Orthorhombic NbWAl2Rh2 from first principles

This crystal was modelled from NbWRu2Co2 (Imm2; itself made from NbCo2 by substitution) by replacing Co by Rh, then replacing Ru by Al.

How was it computed?
r2SCAN: meta-GGA DFT (our DFT code), gave the structure
HSE06: hybrid DFT (our DFT code), relaxed for itself
PBEsol: plane-wave DFT (our DFT code), relaxed for itself

Computing times, on virtual CPUs of a shared AMD EPYC server
Method | k-points | One run
r2SCAN (our DFT code) | 11×11×11 | 1.8 min on 1 CPU
r2SCAN (VASP) | 11×11×11 | not given
PBEsol (our DFT code) | 11×11×11 | 90 s on 1 CPU
r2SCAN+rVV10 (our DFT code) | 11×11×11 | 2.1 min on 2 CPUs
HSE06 (our DFT code) | 9×9×9 | 64 s on 8 CPUs
HSEsol (our DFT code) | 9×9×9 | 59 s on 8 CPUs
RPA@r2SCAN (VASP) | n/a | not given
One run is the wall time to compute the 6-atom cell from scratch, at fixed geometry with those k-points, plus any analysis of its bands, orbitals and charges, which differs between methods. The RPA's time for a cell covers about twenty starts of its program, on the primitive cell and several k-meshes, which count as one run.

HSE06 tends to make a metal's bands too wide and its moments too large, so a GGA is often nearer to measurement. The density of states is a broadened average over interpolated bands, and can be 20% or more from the value at the Fermi level itself.

What does the calculation predict?
Property | r2SCAN | HSE06 | PBEsol
Formation energy (eV/atom) | −0.461 | −0.517 | −0.419
Volume per atom (Å³) | 14.77 | 14.61 | 14.59
Bulk modulus (GPa) | n/a | n/a | 228
Density of states at E_F (states/eV per atom) | 0.81 | 0.65 | 0.87
Shear modulus (GPa) | n/a | n/a | 102

It has no band gap in r2SCAN, and the states at the Fermi level are mainly Rh d, W d and Nb d. It has none in HSE06 or HSEsol either. The machine-learned potential SevenNet-l3i5 disagrees on the shear modulus, giving 69 GPa.

What is known of its stability?
At 0 K, PBEsol finds no imaginary vibration at the zone centre, though the machine-learned potential SevenNet-l3i5 finds a vibration that is very soft or unstable. The RPA's numerical error is about 5 meV per atom in a crystal with a clear gap and 15 in one without, or at times three times that, so it doesn't resolve smaller differences. In RPA@r2SCAN (VASP), at the r2SCAN geometry, this crystal's formation energy from the elements is −0.412 eV/atom.

Where are the atoms?
The crystal is orthorhombic (Imm2). Its primitive cell in POSCAR format:
NbWAl2Rh2
1.0
-2.5116 2.5773 3.4217
2.5116 -2.5773 3.4217
2.5116 2.5773 -3.4217
Rh Nb Al W
2 1 2 1
Direct
0.875 0.6257 0.2494
0.3763 0.6257 0.7506
0.9987 0.9987 0
0.3765 0.6271 0.2506
0.3765 0.1259 0.7494
0.7469 0.2469 0.5